GeSn4C (Imm2)

This crystal was modelled from GeSi4C (Imm2; itself made from Si by substitution) by replacing Si by Sn.

How was it computed?
VASP relaxed the cell in LDA, with PBE PAW potentials (C, Ge_d, Sn_d), a 520 eV cutoff, Gaussian smearing of 0.1 eV. A copy was also relaxed with PBE (GPAW).

Computing times, on virtual CPUs of a shared server
Method | k-points | One run
LDA (VASP) | 9×9×9 | not given
PBE (GPAW) | 9×9×9 | 10 min on 8 CPUs
r2SCAN (GPAW) | 9×9×9 | 32 min on 8 CPUs
One run is the wall time to compute the 6-atom cell from scratch, at fixed geometry with those k-points, plus any analysis of its bands, orbitals and charges, which differs between methods.

A machine-learned potential finds that this structure, once disturbed, distorts and gains at least 244 meV per atom. The density of states is a broadened average over interpolated bands, and can be 20% or more from the value at the Fermi level itself. The formation energy's elemental references include diamond-cubic C.

Where are the atoms?
The crystal is orthorhombic (Imm2). Its primitive cell in extended XYZ format, in Å:
6
Lattice="0 -3.9976 0 0 0 -4.0884 9.2196 -1.9988 2.0442" pbc="T T T"
C 0.177 -1.999 -2.044
Sn 4.511 -3.998 -2.044
Sn 6.387 -1.999 -2.044
Sn 2.685 -3.998 0
Sn 8.282 -1.999 0
Ge 1.007 -1.999 0

What does the calculation predict?
Property | LDA | PBE
Formation energy (eV/atom) | 0.604 | 0.587
Volume per atom (Å³) | 25.11 | 26.95
Density of states at E_F (states/eV per atom) | 0.31 | 0.32

It has no band gap in LDA. The machine-learned potential PET-OMat-S has no result, as its cell changes shape by over a third as it relaxes.

What is known of its stability?
In LDA it is unstable against its elements.